Relaxed structures: NaLi2F3

The Li and Na atoms of NaLi2F3 were arranged in different patterns on the sites that they share. All patterns used one cell of 12 atoms with 6 of these sites, and the atoms and the lattice relaxed.

NaLi2F3 (P2/m), unstable to distortion according to a learned potential, relaxed in PBEsol (Quantum ESPRESSO):
{"group": "P2/m", "cell": {"a": 5.234, "b": 3.008, "c": 7.402, "beta": 90.13}, "sites": [["F", "1a", 0, 0, 0], ["F", "1e", 0.5, 0.5, 0], ["F", "2m", 0.3186, 0, 0.6574], ["F", "2n", 0.1514, 0.5, 0.3509], ["Li", "1c", 0, 0, 0.5], ["Li", "1h", 0.5, 0.5, 0.5], ["Li", "2n", 0.1611, 0.5, 0.8241], ["Na", "2m", 0.3324, 0, 0.1749]]}

NaLi2F3 (P-3m1), relaxed in PBEsol (Quantum ESPRESSO):
{"group": "P-3m1", "cell": {"a": 2.981, "c": 7.399}, "sites": [["F", "1b", 0, 0, 0.5], ["F", "2d", "1/3", "2/3", 0.194], ["Li", "2d", "1/3", "2/3", 0.653], ["Na", "1a", 0, 0, 0]]}
